Relaxed structures: ScY2AlN4

One point defect at a time was put into ScY2AlN4: Y vacancy; Sc vacancy. The perfect cell has 32 atoms. Its lattice was held, and the atoms relaxed.

A neutral Y vacancy in ScY2AlN4 (P-42m), 32-atom cell, spin-polarized, relaxed in PBEsol (Quantum ESPRESSO):
{"group": "I222", "cell": {"a": 9.615, "b": 9.945, "c": 9.945}, "sites": [["Al", "8k", 0.2359, 0.0055, 0.7552], ["N", "8k", 0.1281, 0.1278, 0.6407], ["N", "8k", 0.1395, 0.1231, 0.1267], ["N", "8k", 0.1449, 0.3834, 0.3702], ["N", "8k", 0.1747, 0.3818, 0.8616], ["Sc", "8k", 0.2415, 0.2475, 0.5044], ["Y", "2a", 0, 0, 0], ["Y", "2b", 0, 0.5, 0.5], ["Y", "2c", 0, 0, 0.5], ["Y", "8k", 0.0022, 0.2663, 0.2373]]}

A neutral Sc vacancy in ScY2AlN4 (P-42m), 32-atom cell, spin-polarized, relaxed in PBEsol (Quantum ESPRESSO):
{"group": "I-42m", "cell": {"a": 9.945, "c": 9.615}, "sites": [["Al", "8i", 0.235, 0.235, 0.497], ["N", "8i", 0.1239, 0.1239, 0.6156], ["N", "8i", 0.1582, 0.1582, 0.1124], ["N", "16j", 0.1225, 0.3624, 0.3909], ["Sc", "2b", 0, 0, 0.5], ["Sc", "4c", 0, 0.5, 0], ["Y", "16j", 0.0024, 0.2484, 0.762]]}
